Relaxed structures: NaF

In NaF, every F atom was replaced by H, Cl or Br. Each began in the structure of NaF, and the atoms and the lattice relaxed within its symmetry.

NaF (Fm-3m), relaxed in PBE+D3(BJ) (Quantum ESPRESSO):
{"group": "Fm-3m", "cell": {"a": 4.645}, "sites": [["F", "4b", 0, 0, 0.5], ["Na", "4a", 0, 0, 0]]}

NaF (Fm-3m), relaxed in rSCAN (GPAW):
{"group": "Fm-3m", "cell": {"a": 4.579}, "sites": [["F", "4b", 0, 0, 0.5], ["Na", "4a", 0, 0, 0]]}

NaH (Fm-3m), relaxed in rSCAN (GPAW):
{"group": "Fm-3m", "cell": {"a": 4.794}, "sites": [["H", "4b", 0, 0, 0.5], ["Na", "4a", 0, 0, 0]]}

NaCl (Fm-3m), relaxed in rSCAN (GPAW):
{"group": "Fm-3m", "cell": {"a": 5.605}, "sites": [["Cl", "4b", 0, 0, 0.5], ["Na", "4a", 0, 0, 0]]}
